Relaxed structures: Pb2SeTe

Films of Pb2SeTe were cut with (001), (100), (110) or (101) faces. Each has the bulk's composition, and bare surfaces. Indices refer to the conventional cell of the ordered crystal (I41/amd). On the cubic axes of the simpler crystal in which Se and Te aren't told apart, (001) is of the type {100}, (100) is of the type {100}, (110) is of the type {110} and (101) is of the type {210}. The in-plane lattice was held at the bulk's, and all atoms relaxed.

Pb2SeTe (I41/amd), relaxed in HSE06 (our DFT code):
{"group": "I4_1/amd", "origin": 2, "cell": {"a": 6.366, "c": 12.671}, "sites": [["Pb", "8e", 0, 0.25, 0.1156], ["Se", "4a", 0, 0.25, 0.875], ["Te", "4b", 0, 0.25, 0.375]]}

Pb2SeTe (I41/amd), relaxed in LAK (VASP):
{"group": "I4_1/amd", "origin": 2, "cell": {"a": 6.519, "c": 12.983}, "sites": [["Pb", "8e", 0, 0.25, 0.1146], ["Se", "4a", 0, 0.25, 0.875], ["Te", "4b", 0, 0.25, 0.375]]}

The (001) surface of Pb2SeTe (I41/amd), 9.4 Å film, relaxed in HSE06 (our DFT code):
12
Lattice="6.366 0 0 0 6.366 0 0 0 19.4893" pbc="T T F"
Te 3.183 0 6.414
Pb 0 0 6.65
Se 0 3.183 6.786
Pb 3.183 3.183 6.826
Te 0 0 9.745
Pb 0 3.183 9.687
Se 3.183 3.183 9.745
Pb 3.183 0 9.802
Se 3.183 0 12.703
Pb 3.183 3.183 12.663
Pb 0 0 12.839
Te 0 3.183 13.075

The (001) surface of Pb2SeTe (I41/amd), 9.4 Å film, relaxed in PBEsol (our DFT code):
12
Lattice="6.2929 0 0 0 6.2929 0 0 0 19.4893" pbc="T T F"
Te 3.146 0 6.465
Pb 0 0 6.679
Se 0 3.146 6.802
Pb 3.146 3.146 6.851
Te 0 0 9.745
Pb 0 3.146 9.709
Se 3.146 3.146 9.745
Pb 3.146 0 9.78
Pb 3.146 3.146 12.639
Se 3.146 0 12.687
Pb 0 0 12.81
Te 0 3.146 13.025

The (001) surface of Pb2SeTe (I41/amd), 9.4 Å film, relaxed in r2SCAN (our DFT code):
12
Lattice="6.3773 0 0 0 6.3773 0 0 0 19.4893" pbc="T T F"
Te 3.189 0 6.396
Pb 0 0 6.645
Se 0 3.189 6.788
Pb 3.189 3.189 6.823
Te 0 0 9.745
Pb 0 3.189 9.694
Se 3.189 3.189 9.745
Pb 3.189 0 9.795
Se 3.189 0 12.701
Pb 3.189 3.189 12.667
Pb 0 0 12.844
Te 0 3.189 13.093

The (100) surface of Pb2SeTe (I41/amd), 9.4 Å film, relaxed in HSE06 (our DFT code):
24
Lattice="12.6709 0 0 0 6.366 0 0 0 19.293" pbc="T T F"
Te 3.19 0 6.432
Te 12.649 3.183 6.432
Pb 6.435 0 6.554
Se 9.485 0 6.612
Se 6.353 3.183 6.612
Pb 9.404 3.183 6.554
Pb 12.528 0 6.681
Pb 3.311 3.183 6.681
Se 0.003 0 9.647
Pb 3.076 0 9.647
Te 6.316 0 9.647
Pb 9.569 0 9.647
Pb 0.092 3.183 9.647
Se 3.165 3.183 9.647
Pb 6.27 3.183 9.647
Te 9.522 3.183 9.647
Pb 12.528 0 12.612
Pb 3.311 3.183 12.612
Pb 6.435 0 12.739
Se 9.485 0 12.681
Se 6.353 3.183 12.681
Pb 9.404 3.183 12.739
Te 3.19 0 12.861
Te 12.649 3.183 12.861

The (100) surface of Pb2SeTe (I41/amd), 9.4 Å film, relaxed in PBEsol (our DFT code):
24
Lattice="12.5304 0 0 0 6.2929 0 0 0 19.293" pbc="T T F"
Te 3.147 0 6.461
Te 12.516 3.146 6.461
Pb 6.372 0 6.577
Se 9.38 0 6.635
Se 6.283 3.146 6.635
Pb 9.291 3.146 6.577
Pb 12.409 0 6.708
Pb 3.254 3.146 6.708
Se 0.003 0 9.647
Pb 3.044 0 9.647
Te 6.247 0 9.647
Pb 9.466 0 9.647
Pb 0.088 3.146 9.647
Se 3.129 3.146 9.647
Pb 6.197 3.146 9.647
Te 9.416 3.146 9.647
Pb 12.409 0 12.585
Pb 3.254 3.146 12.585
Pb 6.372 0 12.717
Se 9.38 0 12.658
Se 6.283 3.146 12.658
Pb 9.291 3.146 12.717
Te 3.147 0 12.832
Te 12.516 3.146 12.832

The (100) surface of Pb2SeTe (I41/amd), 9.4 Å film, relaxed in r2SCAN (our DFT code):
24
Lattice="12.6955 0 0 0 6.3773 0 0 0 19.293" pbc="T T F"
Te 3.193 0 6.425
Te 12.676 3.189 6.425
Pb 6.456 0 6.546
Pb 9.413 3.189 6.546
Se 9.502 0 6.609
Se 6.368 3.189 6.609
Pb 12.56 0 6.677
Pb 3.31 3.189 6.677
Se 0.004 0 9.647
Pb 3.082 0 9.647
Te 6.329 0 9.647
Pb 9.591 0 9.647
Pb 0.092 3.189 9.647
Se 3.17 3.189 9.647
Pb 6.279 3.189 9.647
Te 9.54 3.189 9.647
Pb 12.56 0 12.616
Pb 3.31 3.189 12.616
Pb 6.456 0 12.747
Se 9.502 0 12.684
Se 6.368 3.189 12.684
Pb 9.413 3.189 12.747
Te 3.193 0 12.868
Te 12.676 3.189 12.868

The (110) surface of Pb2SeTe (I41/amd), 8.9 Å film, relaxed in HSE06 (our DFT code):
16
Lattice="7.7718 0.0008 0 -2.5581 7.3388 0 0 0 19.6748" pbc="T T F"
Te 3.886 0 6.276
Pb 1.277 1.95 6.6
Se -1.279 3.669 6.629
Pb 3.936 5.389 6.6
Pb 5.129 1.876 8.379
Se 2.607 3.67 8.449
Pb 0.085 5.464 8.379
Te 0 0 8.562
Te -1.279 3.669 11.113
Se 3.886 0 11.225
Pb 1.364 1.794 11.296
Pb 3.85 5.545 11.296
Se 0 0 13.045
Pb 5.215 1.72 13.075
Pb -0.002 5.62 13.075
Te 2.607 3.67 13.399

The (110) surface of Pb2SeTe (I41/amd), 8.9 Å film, relaxed in PBEsol (our DFT code):
16
Lattice="7.6846 -0.0006 0 -2.5307 7.256 0 0 0 19.6748" pbc="T T F"
Te 3.842 0 6.3
Pb 1.271 1.95 6.723
Se -1.265 3.628 6.662
Pb 3.883 5.305 6.723
Pb 5.061 1.835 8.427
Pb 0.093 5.421 8.427
Se 2.577 3.628 8.632
Te 0 0 8.666
Se 3.842 0 11.042
Te -1.265 3.628 11.009
Pb 1.358 1.793 11.248
Pb 3.796 5.463 11.248
Se 0 0 13.013
Pb 5.148 1.677 12.951
Pb 0.006 5.578 12.951
Te 2.577 3.628 13.374

The (110) surface of Pb2SeTe (I41/amd), 8.9 Å film, relaxed in r2SCAN (our DFT code):
16
Lattice="7.7865 0.0002 0 -2.5635 7.3524 0 0 0 19.6748" pbc="T T F"
Te 3.893 0 6.276
Pb 1.278 1.965 6.601
Se -1.282 3.676 6.649
Pb 3.945 5.387 6.601
Pb 5.132 1.87 8.395
Pb 0.091 5.482 8.395
Se 2.611 3.676 8.47
Te 0 0 8.558
Te -1.282 3.676 11.117
Se 3.893 0 11.205
Pb 1.373 1.806 11.28
Pb 3.85 5.546 11.28
Se 0 0 13.026
Pb 5.226 1.711 13.074
Pb -0.003 5.642 13.074
Te 2.611 3.676 13.399

The (101) surface of Pb2SeTe (I41/amd), 11.2 Å film, relaxed in HSE06 (our DFT code):
16
Lattice="6.366 0 0 -3.183 7.0901 0 0 0 22.8411" pbc="T T F"
Te 3.183 5.689 6.324
Pb 0 5.539 6.77
Pb 3.183 3.033 7.907
Se 0 3.013 8.044
Pb 0 0 9.023
Se 0 7.049 9.177
Te 3.183 4.296 10.648
Pb 0 4.39 10.62
Pb 3.183 1.35 12.221
Te 0 1.444 12.193
Se 0 5.781 13.664
Pb 3.183 5.74 13.818
Se 3.183 2.727 14.798
Pb 0 2.707 14.934
Pb 3.183 0.201 16.071
Te 0 0.051 16.518

The (101) surface of Pb2SeTe (I41/amd), 11.2 Å film, relaxed in PBEsol (our DFT code):
16
Lattice="6.2929 0 0 -3.1465 7.0109 0 0 0 22.8411" pbc="T T F"
Te 3.146 5.613 6.365
Pb 0 5.478 6.856
Pb 3.146 2.978 7.975
Se 0 2.945 8.094
Pb 0 0.02 9.063
Se 3.146 0.007 9.252
Pb 0 4.341 10.684
Te 3.146 4.259 10.71
Te 0 1.417 12.131
Pb 3.146 1.335 12.157
Se 0 5.669 13.589
Pb 3.146 5.656 13.778
Se 3.146 2.731 14.747
Pb 0 2.698 14.866
Pb 3.146 0.198 15.985
Te 0 0.063 16.476

The (101) surface of Pb2SeTe (I41/amd), 11.2 Å film, relaxed in r2SCAN (our DFT code):
16
Lattice="6.3773 0 0 -3.1887 7.1036 0 0 0 22.8411" pbc="T T F"
Te 3.189 5.723 6.323
Pb 0 5.565 6.776
Pb 3.189 3.035 7.885
Se 0 3.022 8.036
Pb 0 0.025 9.028
Se 0 7.076 9.192
Te 3.189 4.296 10.635
Pb 0 4.398 10.635
Pb 3.189 1.353 12.207
Te 0 1.455 12.206
Se 0 5.779 13.649
Pb 3.189 5.726 13.813
Se 3.189 2.729 14.805
Pb 0 2.716 14.956
Pb 3.189 0.186 16.065
Te 0 0.028 16.518

The (101) surface of Pb2SeTe (I41/amd), 11.2 Å film, relaxed in LAK (VASP):
16
Lattice="6.5195 0 0 -3.2597 7.2642 0 0 0 22.8411" pbc="T T F"
Te 3.26 5.837 6.203
Pb 0 5.67 6.63
Pb 3.26 3.101 7.791
Se 0 3.108 7.95
Pb 3.26 7.258 8.931
Se 0 7.187 9.075
Pb 0 4.503 10.546
Te 3.26 4.392 10.57
Pb 3.26 1.378 12.295
Te 0 1.489 12.271
Se 0 5.958 13.766
Pb 3.26 5.887 13.91
Se 3.26 2.773 14.891
Pb 0 2.78 15.05
Pb 3.26 0.211 16.211
Te 0 0.044 16.638
